Computed properties of MgSc2O4 (Cmce)

MgSc2O4 was built from MgLa2O4 (Cmce) by replacing La by Sc.

How was it computed?
We optimised the atoms and lattice with plane-wave HSE06 in our DFT code, keeping the symmetry. For comparison we relaxed it with r2SCAN (our DFT code) and the machine-learned potential SevenNet-0.

Computing times, on virtual CPUs of a shared AMD EPYC server
Method | k-points | One run
HSE06 (our DFT code) | 5×5×5 | 64 s on 4 CPUs
HSE06 (VASP) | 3×3×3 | not given
r2SCAN (our DFT code) | 5×5×5 | 27 s on 1 CPU
mBJ (VASP) | 5×5×5 | not given
HLE17 (VASP) | 5×5×5 | not given
DD-PBE0 (our DFT code) | 3×3×3 | 38 s on 1 CPU
SevenNet-0 | n/a | under 1 s on 1 CPU
One run is the wall time to compute the 14-atom cell from scratch, at fixed geometry with those k-points, plus any analysis of its bands, orbitals and charges, which differs between methods. One run of DD-PBE0 (our DFT code) leaves out the run for its permittivity. Semilocal runs correct the energies, forces and stresses of HSE06 (VASP) for a coarse k-mesh, and a single run's time leaves them out.

A machine-learned potential finds that this structure, once disturbed, distorts and gains at least 130 meV per atom.

Where are the atoms?
The crystal is orthorhombic (Cmce). Its primitive cell in POSCAR format:
MgSc2O4
1.0
2.7585 -5.5321 0
2.7585 5.5321 0
0 0 5.281
O Mg Sc
8 2 4
Direct
0.3129 0.1871 0.75
0.6871 0.8129 0.25
0.1871 0.3129 0.25
0.8129 0.6871 0.75
0.3198 0.6802 0.6535
0.6802 0.3198 0.3465
0.1802 0.8198 0.1535
0.8198 0.1802 0.8465
0.5 0.5 0.5
0 0 0
0.3457 0.6543 0.0323
0.6543 0.3457 0.9677
0.1543 0.8457 0.5323
0.8457 0.1543 0.4677

What does the calculation predict?
Band gap (eV): HSE06 gives 5.22, r2SCAN gives 4.02
Formation energy (eV/atom): HSE06 gives −3.242, r2SCAN gives −3.379, SevenNet-0 gives −3.131
Volume per atom (Å³): HSE06 gives 11.51, r2SCAN gives 11.41, SevenNet-0 gives 11.90
Harmonic-mean electron mass (m_e): r2SCAN gives 1.178
Highest TO phonon at Γ (cm⁻¹): SevenNet-0 gives 668

In HSE06 the gap is nearly direct; the conduction edge is mainly Sc d. HLE17 in the program VASP disagrees on the harmonic-mean electron mass, giving 1.618 m_e.

What is known of its stability?
At 0 K, PBEsol in our DFT code finds it unstable, with imaginary vibration at the zone centre (down to 186i cm⁻¹).